Relaxed structures: Ta3TiC4

In Ta3TiC4, every Ti atom was replaced by Nb or Hf. Each began in the structure of Ta3TiC4, and the atoms and the lattice relaxed within its symmetry.

Ta3HfC4 (Pm-3m), held on the lattice of Ta3TiC4, relaxed in PBEsol (our DFT code):
{"group": "Pm-3m", "cell": {"a": 4.409}, "sites": [["C", "1a", 0, 0, 0], ["C", "3c", 0, 0.5, 0.5], ["Hf", "1b", 0.5, 0.5, 0.5], ["Ta", "3d", 0, 0, 0.5]]}

Ta3HfC4 (Pm-3m), held on the lattice of Ta3TiC4, relaxed in PBE (GPAW):
{"group": "Pm-3m", "cell": {"a": 4.448}, "sites": [["C", "1a", 0, 0, 0], ["C", "3c", 0, 0.5, 0.5], ["Hf", "1b", 0.5, 0.5, 0.5], ["Ta", "3d", 0, 0, 0.5]]}

Ta3HfC4 (Pm-3m), held on the lattice of Ta3TiC4, relaxed in r2SCAN (our DFT code):
{"group": "Pm-3m", "cell": {"a": 4.433}, "sites": [["C", "1a", 0, 0, 0], ["C", "3c", 0, 0.5, 0.5], ["Hf", "1b", 0.5, 0.5, 0.5], ["Ta", "3d", 0, 0, 0.5]]}
